Relaxed structures: Li3Sb

One point defect at a time was put into Li3Sb: Li vacancy (next to 8 Li); Sb vacancy. The perfect cell has 64 atoms. Its lattice was held, and the atoms relaxed.

A neutral Li vacancy (next to 8 Li) in Li3Sb (Fm-3m), 64-atom cell, relaxed in PBEsol (VASP):
{"group": "Im-3m", "cell": {"a": 12.985}, "sites": [["Li", "6b", 0, 0, 0.5], ["Li", "16f", 0.1177, 0.1177, 0.1177], ["Li", "24h", 0, 0.2471, 0.2471], ["Li", "48k", 0.1236, 0.3741, 0.3741], ["Sb", "8c", 0.25, 0.25, 0.25], ["Sb", "12d", 0, 0.25, 0.5], ["Sb", "12e", 0, 0, 0.256]]}

A neutral Sb vacancy in Li3Sb (Fm-3m), 64-atom cell, spin-polarized, relaxed in PBEsol (VASP):
{"group": "Im-3m", "cell": {"a": 12.985}, "sites": [["Li", "8c", 0.25, 0.25, 0.25], ["Li", "12d", 0, 0.25, 0.5], ["Li", "12e", 0, 0, 0.2644], ["Li", "16f", 0.1224, 0.1224, 0.1224], ["Li", "48k", 0.1245, 0.3731, 0.3731], ["Sb", "6b", 0, 0, 0.5], ["Sb", "24h", 0, 0.2476, 0.2476]]}
